Relaxed structures from a DFT study of In on Ge's site in GeSe (Pnma)

They can include metastable forms and reference structures, such as a clean host or a free molecule. Learned potentials proposed many of the starting structures, and made any amorphous part.

A periodic cell (Ge23InSe24, charge -1), relaxed in r2SCAN+rVV10:
48
Lattice="0 -3.7969 -9.0978 0 -11.3908 0 -10.9665 0 -4.5489" pbc="T T T"
Ge -9.608 -10.425 -13.03
Ge -9.618 -6.633 -13.033
Se -9.213 -8.522 -11.392
Se -9.28 -4.796 -11.363
Se -9.286 -12.228 -11.327
Ge -6.819 -4.71 -10.867
Ge -6.825 -12.276 -10.84
Ge -6.716 -8.484 -10.781
Se -7.114 -2.814 -9.18
Se -7.058 -10.39 -9.108
Se -7.068 -6.594 -9.122
Se -3.799 -12.393 -9.034
Se -3.752 -8.579 -9.038
Se -3.77 -4.777 -9.006
Ge -9.555 -10.422 -8.652
Ge -9.559 -6.628 -8.64
Ge -9.591 -2.832 -8.648
Ge -4.143 -10.489 -7.371
Ge -4.167 -2.889 -7.351
Ge -4.11 -6.701 -7.344
Se -9.292 -12.33 -6.968
Se -9.264 -8.509 -6.942
Se -9.304 -4.722 -6.946
Se -1.667 -10.469 -6.735
Se -1.638 -6.666 -6.698
Se -1.687 -2.876 -6.671
Ge -6.809 -12.257 -6.286
Ge -6.797 -8.517 -6.282
Ge -6.846 -4.692 -6.289
Ge -1.358 -12.348 -5.027
Ge -1.351 -8.574 -5.032
Ge -1.391 -4.777 -4.964
Se -7.197 -10.402 -4.645
Se -7.164 -6.599 -4.612
Se -7.176 -2.796 -4.624
Se -3.847 -12.377 -4.508
Se -3.84 -8.588 -4.504
Se -3.886 -4.8 -4.516
In -10.012 -10.422 -4.164
Ge -4.229 -10.491 -2.834
Ge -4.196 -6.698 -2.831
Ge -4.201 -2.898 -2.837
Se -1.695 -6.661 -2.268
Se -1.708 -2.872 -2.267
Se -1.716 -10.454 -2.216
Ge -1.29 -4.759 -0.605
Ge -1.294 -0.938 -0.555
Ge -1.319 -8.562 -0.548

A periodic cell (Ge23InSe24, charge +1), relaxed in r2SCAN+rVV10:
48
Lattice="0 -3.7969 -9.0978 0 -11.3908 0 -10.9665 0 -4.5489" pbc="T T T"
In -10.088 -14.217 -13.001
Se -9.266 -8.518 -11.463
Se -9.38 -12.196 -11.394
Se -9.37 -4.838 -11.392
Ge -6.873 -12.305 -10.897
Ge -6.762 -8.481 -10.856
Ge -6.855 -4.695 -10.895
Ge -1.286 -8.556 -9.54
Se -7.122 -10.395 -9.195
Se -7.102 -6.593 -9.179
Se -7.176 -2.815 -9.22
Se -3.727 -12.415 -8.966
Se -3.758 -8.58 -8.985
Se -3.647 -4.78 -9.001
Ge -9.595 -10.408 -8.656
Ge -9.593 -6.622 -8.622
Ge -9.635 -2.857 -8.607
Ge -4.108 -10.491 -7.304
Ge -4.075 -6.689 -7.313
Ge -4.113 -2.938 -7.304
Se -9.284 -12.323 -6.981
Se -9.3 -8.517 -6.935
Se -9.279 -4.739 -6.924
Se -1.642 -10.469 -6.713
Se -1.611 -6.666 -6.737
Se -1.642 -2.867 -6.644
Ge -6.847 -12.251 -6.305
Ge -6.852 -8.506 -6.309
Ge -6.814 -4.685 -6.309
Ge -1.347 -12.322 -4.993
Ge -1.345 -8.565 -5.032
Ge -1.233 -4.808 -5.02
Se -7.457 -10.395 -4.712
Se -7.196 -2.786 -4.651
Se -7.154 -6.599 -4.634
Se -3.839 -12.415 -4.494
Se -3.855 -8.562 -4.519
Se -3.717 -4.793 -4.4
Ge -9.608 -6.591 -4.038
Ge -9.642 -2.857 -4.031
Ge -4.275 -10.492 -2.875
Ge -4.172 -6.715 -2.785
Ge -4.084 -2.892 -2.746
Se -1.759 -10.429 -2.335
Se -1.642 -6.7 -2.135
Se -1.554 -2.823 -2.146
Ge -1.341 -8.652 -0.596
Ge -1.277 -0.828 -0.643

A periodic cell (Ge23InSe24, atomic moments summing to 0.7 μB), relaxed in r2SCAN+rVV10:
48
Lattice="0 -3.7969 -9.0978 0 -11.3908 0 -10.9665 0 -4.5489" pbc="T T T"
In -9.944 -14.222 -13.144
Ge -9.619 -10.403 -13.076
Ge -9.639 -6.647 -13.078
Se -9.325 -12.22 -11.37
Se -9.242 -8.519 -11.421
Se -9.33 -4.817 -11.379
Ge -6.831 -12.289 -10.867
Ge -6.836 -4.705 -10.878
Ge -6.737 -8.481 -10.816
Se -7.089 -10.393 -9.151
Se -7.093 -6.59 -9.151
Se -7.137 -2.812 -9.199
Se -3.763 -12.4 -9.01
Se -3.756 -8.585 -9.011
Se -3.717 -4.79 -9.009
Ge -9.572 -10.415 -8.648
Ge -9.585 -6.622 -8.626
Ge -9.609 -2.833 -8.628
Ge -4.121 -10.497 -7.341
Ge -4.1 -6.701 -7.332
Ge -4.134 -2.916 -7.338
Se -9.277 -12.318 -6.961
Se -9.286 -8.518 -6.931
Se -9.303 -4.723 -6.938
Se -1.656 -10.47 -6.714
Se -1.635 -6.669 -6.708
Se -1.666 -2.874 -6.664
Ge -6.806 -12.263 -6.31
Ge -6.817 -8.49 -6.314
Ge -6.838 -4.681 -6.302
Ge -1.364 -12.346 -5.008
Ge -1.358 -8.572 -5.02
Ge -1.347 -4.787 -4.99
Se -7.257 -10.392 -4.691
Se -7.169 -6.593 -4.632
Se -7.19 -2.786 -4.636
Se -3.853 -12.395 -4.498
Se -3.852 -8.583 -4.501
Se -3.831 -4.793 -4.466
Ge -4.242 -10.496 -2.838
Ge -4.188 -6.706 -2.806
Ge -4.16 -2.894 -2.792
Se -1.73 -10.448 -2.27
Se -1.675 -6.673 -2.213
Se -1.643 -2.855 -2.217
Ge -1.325 -8.592 -0.573
Ge -1.285 -0.902 -0.589
Ge -1.291 -4.758 -0.539

A periodic cell (Ge23InSe24, charge +1), relaxed in r2SCAN+rVV10:
48
Lattice="0 -3.7969 -9.0978 0 -11.3908 0 -10.9665 0 -4.5489" pbc="T T T"
In -9.924 -14.19 -13.119
Se -9.285 -8.502 -11.492
Se -9.369 -12.195 -11.433
Se -9.39 -4.802 -11.438
Ge -6.869 -12.294 -10.881
Ge -6.796 -8.463 -10.853
Ge -6.887 -4.689 -10.869
Ge -1.302 -8.56 -9.525
Se -7.153 -10.382 -9.193
Se -7.166 -6.581 -9.174
Se -7.227 -2.798 -9.21
Se -3.738 -12.43 -8.984
Se -3.78 -8.59 -9.007
Se -3.693 -4.792 -9.016
Ge -9.613 -10.412 -8.615
Ge -9.658 -6.615 -8.565
Ge -9.684 -2.835 -8.549
Ge -4.119 -10.502 -7.328
Ge -4.106 -6.699 -7.333
Ge -4.133 -2.944 -7.313
Se -9.247 -12.3 -6.924
Se -9.279 -8.525 -6.893
Se -9.284 -4.73 -6.883
Se -1.641 -6.672 -6.751
Se -1.657 -10.486 -6.734
Se -1.668 -2.881 -6.671
Ge -6.771 -12.264 -6.313
Ge -6.796 -8.466 -6.334
Ge -6.797 -4.669 -6.317
Ge -1.342 -8.576 -5.057
Ge -1.352 -12.352 -5.021
Ge -1.269 -4.801 -5.041
Se -7.29 -10.375 -4.725
Se -7.121 -6.582 -4.638
Se -7.165 -2.776 -4.64
Se -3.835 -12.425 -4.486
Se -3.833 -8.577 -4.505
Se -3.736 -4.809 -4.395
Ge -9.584 -6.581 -4.068
Ge -9.627 -2.835 -4.063
Ge -4.256 -10.505 -2.859
Ge -4.132 -6.733 -2.766
Ge -4.091 -2.905 -2.744
Se -1.745 -10.452 -2.316
Se -1.611 -6.71 -2.127
Se -1.567 -2.846 -2.139
Ge -1.338 -8.669 -0.583
Ge -1.296 -0.86 -0.608

A periodic cell (Ge23InSe24, charge +1), relaxed in r2SCAN+rVV10:
48
Lattice="0 -3.7969 -9.0978 0 -11.3908 0 -10.9665 0 -4.5489" pbc="T T T"
Se -9.391 -12.203 -11.502
Se -9.315 -8.502 -11.525
Se -9.417 -4.791 -11.493
Ge -6.904 -12.299 -10.869
Ge -6.849 -8.466 -10.849
Ge -6.923 -4.69 -10.838
Ge -1.344 -4.688 -9.653
Ge -1.361 -12.456 -9.641
Ge -1.334 -8.562 -9.524
Se -7.205 -10.384 -9.19
Se -7.226 -6.58 -9.164
Se -7.288 -2.788 -9.185
Se -3.788 -12.428 -9.011
Se -3.817 -8.593 -9.032
Se -3.768 -4.797 -9.037
Ge -9.658 -10.413 -8.568
Ge -9.72 -6.615 -8.516
Ge -9.752 -2.808 -8.503
Ge -4.139 -10.504 -7.355
Ge -4.135 -6.705 -7.35
Ge -4.15 -2.94 -7.329
Se -9.241 -12.264 -6.85
Se -9.306 -4.719 -6.866
Se -9.279 -8.552 -6.838
Se -1.682 -10.482 -6.743
Se -1.672 -6.667 -6.747
Se -1.683 -2.882 -6.697
Ge -6.723 -12.283 -6.321
Ge -6.754 -8.442 -6.339
Ge -6.798 -4.665 -6.314
Ge -1.339 -8.576 -5.069
Ge -1.298 -4.785 -5.051
Ge -1.355 -12.359 -5.043
Se -7.117 -10.368 -4.72
Se -7.105 -6.576 -4.63
Se -7.137 -2.774 -4.623
Se -3.829 -12.417 -4.49
Se -3.818 -8.579 -4.502
Se -3.756 -4.809 -4.416
In -9.741 -10.398 -4.142
Ge -9.588 -6.569 -4.122
Ge -9.623 -2.837 -4.11
Ge -4.237 -10.502 -2.853
Ge -4.13 -6.73 -2.776
Ge -4.116 -2.904 -2.767
Se -1.745 -10.469 -2.273
Se -1.632 -6.703 -2.117
Se -1.612 -2.853 -2.132

A periodic cell (Ge47InSe48, charge +1), relaxed in r2SCAN+rVV10:
96
Lattice="-10.9665 0 9.0978 10.9665 0 9.0978 0 11.3908 9.0978" pbc="T T T"
Se -1.678 0.94 2.451
Ge -1.409 2.89 4.096
Se 3.806 0.964 4.455
Ge 1.312 0.962 5.058
Ge 1.308 4.777 5.074
Ge -4.17 0.932 6.305
Se 1.581 2.857 6.76
Se 1.602 6.672 6.776
Se -1.664 0.938 6.859
Se -1.657 4.764 6.869
Ge 4.078 2.87 7.309
Ge -1.408 2.844 8.56
Ge -1.377 6.65 8.586
Se -7.417 0.971 8.975
Se 3.862 0.966 9.018
Se 3.841 4.754 9.025
Se -3.922 2.838 9.119
Se -3.889 6.655 9.112
Se 7.192 2.801 9.16
Ge 1.355 0.963 9.593
Ge 1.336 4.743 9.587
Ge 1.309 8.517 9.608
In -10.088 0.982 9.747
Ge -4.162 0.935 10.824
Ge -4.18 4.748 10.815
Ge 6.81 4.728 10.833
Ge -4.147 8.53 10.83
Ge 6.812 0.926 10.861
Se 1.595 2.857 11.299
Se 1.592 6.633 11.291
Se -1.658 0.944 11.367
Se -9.455 2.998 11.395
Se -1.67 4.746 11.368
Se -1.664 8.54 11.424
Se 1.51 10.334 11.375
Ge -6.92 2.869 11.85
Ge 4.05 10.464 11.844
Ge 4.096 2.878 11.87
Ge -6.871 6.663 11.882
Ge 4.1 6.666 11.881
Ge -1.398 2.847 13.062
Ge -1.367 6.621 13.09
Ge -1.398 10.381 13.197
Se 3.841 0.966 13.567
Se -3.916 2.848 13.62
Se -7.149 4.765 13.581
Se 3.824 4.766 13.576
Se -7.147 8.556 13.58
Se 3.819 8.563 13.574
Se 7.06 2.859 13.713
Se -3.869 6.602 13.71
Se 7.089 6.66 13.697
Se -3.9 10.405 13.713
Ge 1.348 0.964 14.099
Ge 1.315 4.777 14.13
Ge 1.31 8.542 14.166
Ge -4.273 0.934 15.286
Ge -4.156 4.686 15.384
Ge 6.8 4.762 15.409
Ge -4.167 8.492 15.413
Ge 6.816 8.565 15.378
Se -1.73 0.934 15.805
Se 1.619 2.865 15.798
Se 1.595 6.647 15.867
Se 1.583 10.459 15.856
Se -1.598 4.678 15.979
Se -1.658 8.502 15.982
Se 9.367 8.58 15.96
Ge -6.871 6.674 16.429
Ge 4.09 6.654 16.426
Ge 4.082 10.456 16.407
Ge 4.09 2.845 16.451
Ge -6.877 10.486 16.455
Ge -1.353 2.718 17.53
Ge 9.612 10.527 17.536
Ge -1.377 6.616 17.698
Ge -1.413 10.427 17.669
Se 3.814 4.757 18.139
Se -7.16 8.568 18.139
Se 3.84 8.566 18.12
Se -3.889 6.608 18.215
Se -3.928 10.43 18.211
Se 7.177 10.453 18.249
Ge 1.318 4.808 18.713
Ge 1.335 8.58 18.687
Ge -4.183 8.518 19.911
Se 1.588 6.692 20.395
Se 1.601 10.461 20.4
Se -1.675 4.732 20.521
Se -1.672 8.53 20.46
Ge 4.099 10.449 20.97
Ge -1.378 6.656 22.186
Ge -1.396 10.43 22.156
Se -3.914 10.419 22.718
Ge 1.312 8.544 23.236
Se 1.619 10.46 24.903

A periodic cell (Ge47InSe48, atomic moments summing to 0.7 μB), relaxed in r2SCAN+rVV10:
96
Lattice="-10.9665 0 9.0978 10.9665 0 9.0978 0 11.3908 9.0978" pbc="T T T"
Se -1.665 0.956 2.389
Ge -1.385 2.876 4.06
Se 3.839 0.953 4.487
Ge 1.344 0.954 5.069
Ge 1.348 4.77 5.085
Ge -4.139 0.952 6.31
Se 1.601 2.852 6.776
Se 1.61 6.665 6.812
Se -1.632 0.954 6.865
Se -1.626 4.767 6.864
Ge 4.107 2.857 7.338
Ge -1.371 2.86 8.564
Ge -1.362 6.662 8.572
Se -7.142 0.957 9.046
Se 3.868 0.952 9.043
Se 7.125 2.831 9.145
Se -3.885 2.857 9.117
Se 3.867 4.742 9.06
Se -3.876 6.664 9.121
In -9.879 0.96 9.62
Ge 1.364 0.951 9.614
Ge 1.36 4.73 9.623
Ge 1.347 8.515 9.668
Ge -4.155 0.954 10.821
Ge 6.826 4.739 10.837
Ge -4.145 4.76 10.823
Ge -4.134 8.555 10.834
Ge 6.808 0.951 10.852
Se 1.61 2.838 11.331
Se 1.611 6.607 11.339
Se -1.637 0.953 11.381
Se -9.421 2.964 11.425
Se -1.634 4.755 11.391
Se -1.639 8.554 11.42
Se 1.543 10.337 11.421
Ge -6.909 2.873 11.888
Ge 4.114 2.854 11.906
Ge 4.122 6.64 11.918
Ge -6.848 6.662 11.923
Ge 4.056 10.429 11.882
Ge -1.379 2.849 13.089
Ge -1.359 6.643 13.107
Ge -1.382 10.428 13.16
Se 3.872 0.952 13.611
Se 3.857 4.743 13.617
Se -7.106 4.768 13.63
Se 3.864 8.534 13.626
Se -7.113 8.555 13.626
Se -3.89 2.857 13.651
Se 7.077 2.861 13.704
Se -3.868 6.641 13.688
Se 7.096 6.655 13.684
Se -3.888 10.436 13.706
Ge 1.372 0.951 14.176
Ge 1.344 4.743 14.191
Ge 1.35 8.529 14.177
Ge -4.18 0.948 15.337
Ge -4.122 4.734 15.383
Ge 6.828 4.765 15.403
Ge -4.135 8.527 15.405
Ge 6.845 8.56 15.379
Se -1.66 0.951 15.899
Se 1.646 2.841 15.885
Se 1.609 6.633 15.902
Se 1.597 10.443 15.873
Se -1.601 4.73 15.956
Se -1.625 8.532 15.971
Se 9.367 8.567 15.951
Ge 4.103 10.444 16.425
Ge 4.156 2.844 16.486
Ge 4.109 6.633 16.46
Ge -6.856 6.663 16.465
Ge -6.805 10.458 16.49
Ge -1.346 2.799 17.62
Ge 9.623 10.488 17.624
Ge -1.357 6.632 17.676
Ge -1.374 10.439 17.671
Se 3.867 8.554 18.147
Se 3.859 4.748 18.185
Se -3.874 6.628 18.22
Se -7.109 8.551 18.188
Se -3.888 10.442 18.214
Se 7.126 10.465 18.241
Ge 1.362 8.568 18.719
Ge 1.351 4.786 18.765
Ge -4.144 8.536 19.918
Se 1.609 6.692 20.437
Se 1.613 10.454 20.428
Se -1.644 4.747 20.516
Se -1.633 8.544 20.481
Ge 4.119 10.439 21.008
Ge -1.362 6.659 22.201
Ge -1.375 10.446 22.182
Se -3.888 10.436 22.743
Ge 1.342 8.555 23.299
Se 1.65 10.457 24.991

A periodic cell (Ge47InSe48, charge -1), relaxed in r2SCAN+rVV10:
96
Lattice="-10.9665 0 9.0978 10.9665 0 9.0978 0 11.3908 9.0978" pbc="T T T"
Se -1.682 0.951 2.378
Ge -1.363 2.856 4.055
Se 3.858 0.948 4.525
Ge 1.371 0.95 5.076
Ge 1.388 4.766 5.074
Ge -4.134 0.95 6.326
Se 1.623 2.858 6.778
Se 1.63 6.672 6.815
Se -1.63 0.948 6.89
Se -1.626 4.75 6.882
Ge 4.121 2.854 7.355
Ge -1.348 2.854 8.582
Ge -1.347 6.658 8.565
Se -7.076 0.95 9.104
Se 3.842 0.949 9.054
Se -3.85 2.861 9.14
Se 3.86 4.743 9.068
Se 7.104 2.833 9.153
Se -3.851 6.66 9.154
In -9.96 0.951 9.533
Ge 1.347 0.952 9.637
Ge 1.364 4.737 9.647
Ge 1.361 8.541 9.741
Ge -4.189 0.946 10.812
Ge 6.785 0.948 10.844
Ge 6.832 4.734 10.847
Ge -4.133 4.756 10.848
Ge -4.134 8.561 10.846
Se 1.625 2.839 11.342
Se -1.658 0.949 11.41
Se -1.627 4.749 11.423
Se 1.637 6.595 11.372
Se -1.637 8.555 11.43
Se -9.375 2.946 11.491
Se 1.588 10.345 11.489
Ge 4.129 2.843 11.923
Ge -6.901 2.873 11.927
Ge 4.145 6.628 11.94
Ge -6.821 6.665 11.941
Ge 4.06 10.414 11.925
Ge -1.36 2.839 13.11
Ge -1.353 6.647 13.128
Ge -1.366 10.435 13.153
Se 3.86 0.951 13.624
Se 3.87 4.729 13.626
Se -7.094 8.562 13.628
Se -3.858 2.85 13.697
Se 7.101 2.852 13.724
Se -7.072 4.787 13.663
Se 7.112 6.637 13.693
Se -3.856 6.651 13.693
Se 3.892 8.501 13.664
Se -3.868 10.441 13.723
Ge 1.361 0.951 14.216
Ge 1.368 4.733 14.216
Ge 1.384 8.523 14.175
Ge -4.134 0.95 15.394
Ge -4.115 4.75 15.397
Ge 6.83 4.753 15.415
Ge -4.14 8.535 15.411
Ge 6.849 8.537 15.393
Se 1.652 2.846 15.905
Se -1.615 4.757 15.945
Se 1.631 6.622 15.918
Se 9.349 8.534 15.944
Se 1.624 10.432 15.877
Se -1.631 0.947 15.962
Se -1.63 8.539 15.977
Ge 4.17 2.817 16.534
Ge 4.118 6.612 16.494
Ge -6.852 6.676 16.493
Ge 4.121 10.437 16.452
Ge -6.795 10.475 16.535
Ge -1.33 2.83 17.663
Ge -1.343 6.634 17.662
Ge -1.349 10.434 17.681
Ge 9.642 10.457 17.663
Se 3.863 4.73 18.223
Se -3.85 6.633 18.249
Se 3.862 8.546 18.166
Se -7.106 8.559 18.219
Se -3.852 10.426 18.234
Se 7.106 10.46 18.248
Ge 1.366 8.553 18.746
Ge 1.361 4.747 18.84
Ge -4.133 8.531 19.945
Se 1.626 10.455 20.439
Se -1.636 4.733 20.525
Se 1.638 6.693 20.472
Se -1.628 8.54 20.521
Ge 4.129 10.45 21.021
Ge -1.351 6.641 22.225
Ge -1.361 10.449 22.209
Se -3.858 10.44 22.794
Ge 1.369 8.561 23.307
Se 1.652 10.444 25.002

A periodic cell (Ge47InSe48, charge +1), relaxed in r2SCAN+rVV10:
96
Lattice="-10.9665 0 9.0978 10.9665 0 9.0978 0 11.3908 9.0978" pbc="T T T"
Se -1.642 0.959 2.458
Ge -1.383 2.908 4.102
Se 3.848 0.959 4.464
Ge 1.355 0.956 5.054
Ge 1.329 4.77 5.108
Ge -4.134 0.962 6.31
Se -1.625 0.961 6.846
Se 1.608 2.839 6.776
Se 1.624 6.661 6.825
Se -1.619 4.791 6.86
Ge 4.108 2.853 7.335
Ge -1.359 2.872 8.546
Ge -1.352 6.676 8.586
Se -7.319 0.979 9.003
Se 3.894 0.951 9.041
Se -3.88 2.869 9.112
Se 3.881 4.736 9.057
Se -3.867 6.683 9.105
Se 7.232 2.815 9.174
Ge 1.389 0.951 9.622
Ge 1.367 4.728 9.612
Ge 1.345 8.514 9.623
In -9.998 1 9.701
Ge -4.119 0.969 10.816
Ge 6.843 4.747 10.832
Ge -4.148 4.777 10.809
Ge -4.125 8.557 10.835
Ge 6.852 0.954 10.883
Se 1.621 2.845 11.331
Se 1.61 6.627 11.309
Se -1.615 0.965 11.358
Se -9.429 2.995 11.411
Se -1.633 4.768 11.366
Se -1.637 8.562 11.424
Se 1.533 10.349 11.372
Ge 4.073 10.454 11.844
Ge -6.893 2.875 11.87
Ge 4.124 2.861 11.898
Ge -6.848 6.659 11.937
Ge 4.119 6.652 11.891
Ge -1.363 2.865 13.059
Ge -1.335 6.645 13.087
Ge -1.371 10.405 13.198
Se 3.882 0.956 13.606
Se -3.885 2.876 13.615
Se -7.122 4.756 13.618
Se 3.85 4.761 13.594
Se -7.13 8.551 13.635
Se 3.845 8.562 13.575
Se 7.085 2.886 13.711
Se -3.837 6.618 13.728
Se 7.112 6.686 13.691
Se -3.873 10.423 13.723
Ge 1.393 0.958 14.143
Ge 1.335 4.765 14.159
Ge 1.333 8.537 14.181
Ge -4.25 0.96 15.265
Ge -4.1 4.703 15.398
Ge 6.835 4.793 15.406
Ge -4.122 8.514 15.427
Ge 6.85 8.595 15.37
Se -1.699 0.945 15.813
Se 1.674 2.866 15.833
Se 1.617 6.646 15.886
Se 1.613 10.459 15.861
Se -1.543 4.682 15.99
Se -1.613 8.519 15.988
Se 9.4 8.61 15.966
Ge 4.112 6.66 16.438
Ge 4.112 10.444 16.422
Ge 4.16 2.865 16.477
Ge -6.838 6.653 16.459
Ge -6.817 10.47 16.483
Ge -1.308 2.714 17.537
Ge 9.63 10.548 17.56
Ge -1.342 6.63 17.709
Ge -1.37 10.451 17.663
Se 3.873 8.566 18.14
Se 3.854 4.773 18.163
Se -3.86 6.62 18.205
Se -7.114 8.557 18.17
Se -3.891 10.456 18.202
Se 7.189 10.477 18.261
Ge 1.349 4.819 18.744
Ge 1.368 8.58 18.717
Ge -4.152 8.545 19.896
Se 1.613 6.696 20.429
Se -1.637 8.55 20.446
Se 1.631 10.454 20.434
Se -1.641 4.755 20.525
Ge 4.133 10.428 21.02
Ge -1.362 10.449 22.146
Ge -1.349 6.681 22.182
Se -3.886 10.439 22.703
Ge 1.318 8.543 23.304
Se 1.663 10.464 24.966

A periodic cell (Ge23InSe24, charge +1), relaxed in HSE06:
48
Lattice="0 -3.7969 -9.0978 0 -11.3908 0 -10.9665 0 -4.5489" pbc="T T T"
In -10.091 -14.222 -12.962
Se -9.265 -8.517 -11.464
Se -9.386 -12.184 -11.383
Se -9.372 -4.852 -11.379
Ge -6.886 -12.3 -10.891
Ge -6.867 -4.693 -10.89
Ge -6.776 -8.479 -10.846
Ge -1.279 -8.557 -9.532
Se -7.13 -10.394 -9.19
Se -7.11 -6.588 -9.172
Se -7.183 -2.812 -9.219
Se -3.711 -12.417 -8.976
Se -3.748 -8.583 -9.002
Se -3.635 -4.784 -9.014
Ge -9.59 -10.403 -8.649
Ge -9.589 -6.615 -8.622
Ge -9.632 -2.854 -8.61
Ge -4.104 -10.49 -7.324
Ge -4.072 -6.695 -7.332
Ge -4.102 -2.94 -7.324
Se -9.277 -12.326 -6.99
Se -9.29 -8.508 -6.945
Se -9.27 -4.731 -6.928
Se -1.653 -10.468 -6.714
Se -1.622 -6.672 -6.734
Se -1.653 -2.869 -6.625
Ge -6.858 -12.252 -6.289
Ge -6.861 -8.502 -6.295
Ge -6.822 -4.685 -6.292
Ge -1.338 -12.317 -4.995
Ge -1.344 -8.568 -5.037
Ge -1.237 -4.817 -5.021
Se -7.482 -10.395 -4.707
Se -7.166 -6.596 -4.623
Se -7.207 -2.785 -4.637
Se -3.826 -12.418 -4.502
Se -3.844 -8.562 -4.529
Se -3.705 -4.795 -4.397
Ge -9.614 -6.59 -4.036
Ge -9.646 -2.858 -4.03
Ge -4.261 -10.491 -2.891
Ge -4.153 -6.723 -2.787
Ge -4.076 -2.888 -2.751
Se -1.758 -10.437 -2.345
Se -1.635 -6.692 -2.132
Se -1.554 -2.827 -2.141
Ge -1.275 -0.829 -0.656
Ge -1.339 -8.657 -0.62

A periodic cell (Ge23InSe24, net moment 1 μB), relaxed in HSE06:
48
Lattice="0 -3.7969 -9.0978 0 -11.3908 0 -10.9665 0 -4.5489" pbc="T T T"
In -9.93 -14.216 -13.127
Ge -9.615 -10.398 -13.079
Ge -9.637 -6.644 -13.081
Se -9.329 -12.207 -11.365
Se -9.243 -8.514 -11.426
Se -9.331 -4.821 -11.375
Ge -6.847 -12.281 -10.856
Ge -6.846 -4.708 -10.867
Ge -6.757 -8.48 -10.809
Se -7.155 -2.81 -9.198
Se -7.103 -10.389 -9.142
Se -7.104 -6.59 -9.143
Se -3.761 -12.403 -9.016
Se -3.755 -8.588 -9.024
Se -3.716 -4.79 -9.023
Ge -9.577 -10.41 -8.636
Ge -9.588 -6.619 -8.617
Ge -9.614 -2.83 -8.618
Ge -4.119 -10.497 -7.353
Ge -4.131 -2.918 -7.352
Ge -4.1 -6.701 -7.35
Se -9.27 -12.315 -6.96
Se -9.273 -8.513 -6.93
Se -9.29 -4.719 -6.935
Se -1.664 -10.472 -6.718
Se -1.647 -6.672 -6.711
Se -1.678 -2.879 -6.666
Ge -6.812 -12.267 -6.299
Ge -6.817 -8.486 -6.301
Ge -6.837 -4.682 -6.288
Ge -1.36 -12.347 -5.016
Ge -1.357 -8.574 -5.031
Ge -1.34 -4.791 -5.001
Se -7.251 -10.39 -4.684
Se -7.169 -6.592 -4.62
Se -7.193 -2.787 -4.625
Se -3.841 -12.398 -4.502
Se -3.841 -8.58 -4.507
Se -3.815 -4.798 -4.471
Ge -4.224 -10.495 -2.849
Ge -4.174 -6.709 -2.811
Ge -4.146 -2.9 -2.802
Se -1.726 -10.454 -2.268
Se -1.676 -6.671 -2.213
Se -1.646 -2.863 -2.216
Ge -1.33 -8.594 -0.583
Ge -1.29 -0.913 -0.596
Ge -1.295 -4.763 -0.537

A periodic cell (Ge23InSe24, charge -1), relaxed in HSE06:
48
Lattice="0 -3.7969 -9.0978 0 -11.3908 0 -10.9665 0 -4.5489" pbc="T T T"
Ge -9.597 -10.418 -13.02
Ge -9.611 -6.623 -13.027
Se -9.218 -8.512 -11.39
Se -9.282 -4.799 -11.35
Se -9.293 -12.222 -11.321
Ge -6.831 -4.716 -10.856
Ge -6.841 -12.265 -10.829
Ge -6.74 -8.483 -10.772
Se -7.128 -2.814 -9.181
Se -7.068 -10.385 -9.097
Se -7.08 -6.595 -9.114
Se -3.799 -12.397 -9.039
Se -3.76 -8.587 -9.043
Se -3.768 -4.782 -9.014
Ge -9.559 -10.415 -8.643
Ge -9.562 -6.623 -8.63
Ge -9.594 -2.824 -8.638
Ge -4.133 -10.497 -7.374
Ge -4.111 -6.702 -7.355
Ge -4.159 -2.893 -7.361
Se -9.286 -12.322 -6.966
Se -9.259 -8.505 -6.939
Se -9.297 -4.713 -6.947
Se -1.667 -10.475 -6.736
Se -1.647 -6.668 -6.705
Se -1.696 -2.89 -6.671
Ge -6.813 -12.253 -6.279
Ge -6.797 -8.515 -6.272
Ge -6.848 -4.689 -6.28
Ge -1.36 -12.355 -5.032
Ge -1.352 -8.575 -5.043
Ge -1.382 -4.785 -4.972
Se -7.175 -10.398 -4.635
Se -7.16 -6.596 -4.604
Se -7.175 -2.791 -4.616
Se -3.839 -12.381 -4.509
Se -3.829 -8.588 -4.507
Se -3.875 -4.805 -4.53
In -9.997 -10.42 -4.158
Ge -4.209 -10.492 -2.837
Ge -4.188 -6.696 -2.84
Ge -4.187 -2.911 -2.849
Se -1.7 -6.657 -2.285
Se -1.709 -2.879 -2.271
Se -1.707 -10.457 -2.213
Ge -1.325 -8.552 -0.566
Ge -1.307 -4.767 -0.615
Ge -1.3 -0.953 -0.567

A periodic cell (Ge23InSe24, charge +1), relaxed in DD-RSH-CAM:
48
Lattice="0 -3.7969 -9.0978 0 -11.3908 0 -10.9665 0 -4.5489" pbc="T T T"
In -10.099 -14.222 -12.972
Se -9.265 -8.518 -11.463
Se -9.381 -12.186 -11.378
Se -9.368 -4.852 -11.373
Ge -6.873 -12.299 -10.889
Ge -6.855 -4.694 -10.89
Ge -6.765 -8.478 -10.846
Ge -1.269 -8.557 -9.531
Se -7.127 -10.392 -9.184
Se -7.106 -6.588 -9.167
Se -7.181 -2.814 -9.215
Se -3.719 -12.416 -8.979
Se -3.748 -8.584 -9.005
Se -3.639 -4.787 -9.018
Ge -9.598 -10.403 -8.652
Ge -9.597 -6.617 -8.624
Ge -9.641 -2.853 -8.611
Ge -4.114 -10.49 -7.321
Ge -4.082 -6.697 -7.33
Ge -4.113 -2.942 -7.323
Se -9.276 -12.324 -6.986
Se -9.289 -8.511 -6.941
Se -9.272 -4.733 -6.925
Se -1.652 -10.468 -6.717
Se -1.622 -6.671 -6.738
Se -1.655 -2.869 -6.627
Ge -6.846 -12.251 -6.291
Ge -6.85 -8.5 -6.296
Ge -6.813 -4.684 -6.294
Ge -1.33 -12.317 -4.993
Ge -1.336 -8.568 -5.035
Ge -1.227 -4.817 -5.02
Se -7.468 -10.394 -4.702
Se -7.165 -6.595 -4.62
Se -7.208 -2.784 -4.635
Se -3.829 -12.419 -4.506
Se -3.847 -8.562 -4.532
Se -3.707 -4.795 -4.402
Ge -9.622 -6.593 -4.035
Ge -9.655 -2.856 -4.029
Ge -4.272 -10.492 -2.89
Ge -4.166 -6.723 -2.787
Ge -4.088 -2.89 -2.75
Se -1.758 -10.435 -2.348
Se -1.637 -6.687 -2.138
Se -1.554 -2.83 -2.147
Ge -1.271 -0.833 -0.657
Ge -1.338 -8.65 -0.62
